Crystal record: VWIrNi (Pmmm)

The starting structure is a calculated one from the Alexandria database (agm005214729).

The geometry is from r2SCAN (our DFT code, 500 eV cutoff) under symmetry constraints. Values from the hybrid HSE06 (our DFT code) follow a separate relaxation.

Computing times, on virtual CPUs of a shared AMD EPYC server
Method | k-points | One run
r2SCAN (our DFT code) | 11×11×10 | 36 s on 1 CPU
MS0 (VASP) | 11×11×10 | not given
r2SCAN+rVV10 (our DFT code) | 11×11×10 | 23 s on 1 CPU
HSE06 (our DFT code) | 9×9×8 | 28 s on 4 CPUs
HSE12 (our DFT code) | 9×9×8 | 34 s on 4 CPUs
PBEsol+DMFT (w2dynamics) | 14×12×12 | not given
One run is the wall time to compute the 4-atom cell from scratch, at fixed geometry with those k-points, plus any analysis of its bands, orbitals and charges, which differs between methods. DMFT's k-points and times are for primitive cells, which can have fewer atoms, and one run covers its bands and all the iterations of its loop.

The properties listed below are for a state with no moment on Ni. The plasma energy is the unscreened one, from the bands' slopes on the Fermi surface, which was sampled on a fine grid of its own, and not on the k-mesh. It is not the plasmon's energy, which is shifted by transitions between bands. Among metals that have been measured, Drude fits to optical data mostly come within 10% of such values for simple and noble metals. They are up to about 40% lower for transition metals and their compounds, and lower still for strongly correlated ones. The mean over directions is a root mean square. Spin-orbit coupling can matter with Ir and W: in tests on metals with 5d elements, it lowered the plasma energy by 5% typically and 17% at most. The resistivity is only the part that phonons cause in a perfect, ordered crystal, by the Boltzmann equation with harmonic phonons and no thermal expansion. In tests, half of 74 compounds measured 1.1 to 2 times r2SCAN's value, or 1.2 to 2.1 times PBEsol's, in part from their defects. A quarter measured more, carbides often several times as much, and a few about a third less than was computed. Spin-orbit coupling is left out, and can matter with Ir or W: in tests with Ta, W, Re, Ir and Pt, leaving it out put the resistivity 4 to 36% low. The mean over directions is the inverse of the mean conductivity, and is near a polycrystal's value. HSE06 tends to make a metal's bands too wide and its moments too large, so a GGA is often nearer to measurement.

data_VWIrNi
_symmetry_space_group_name_H-M 'Pmmm'
_symmetry_Int_Tables_number 47
_cell_length_a 3.675
_cell_length_b 3.768
_cell_length_c 3.841
_cell_angle_alpha 90
_cell_angle_beta 90
_cell_angle_gamma 90
loop_
_atom_site_label
_atom_site_fract_x
_atom_site_fract_y
_atom_site_fract_z
V1 0 0 0
Ni1 0 0.5 0.5
W1 0.5 0.5 0
Ir1 0.5 0 0.5

At 0 K, r2SCAN finds no imaginary vibration in a supercell of 256 atoms.

Formation energy (eV/atom): r2SCAN gives −0.272, HSE06 gives −0.270
Volume per atom (Å³): r2SCAN gives 13.30, HSE06 gives 13.16
Resistivity from phonons at 300 K (mean over directions), in μΩ cm: r2SCAN gives 12.8
Drude plasma energy (mean over directions), in eV: r2SCAN gives 5.64

It has no band gap in r2SCAN. It has none in HSE06 or HSE12 either. Dynamical mean-field theory (PBEsol+DMFT in w2dynamics; U = 8.5 eV and J = 0.93 eV on Ni d; U = 4.9 eV and J = 0.64 eV on V d) describes the paramagnet at 600 K. Such results depend on U and J. The paramagnet is a Fermi liquid. It has a mass enhancement of 1.2 and no large unscreened d moment.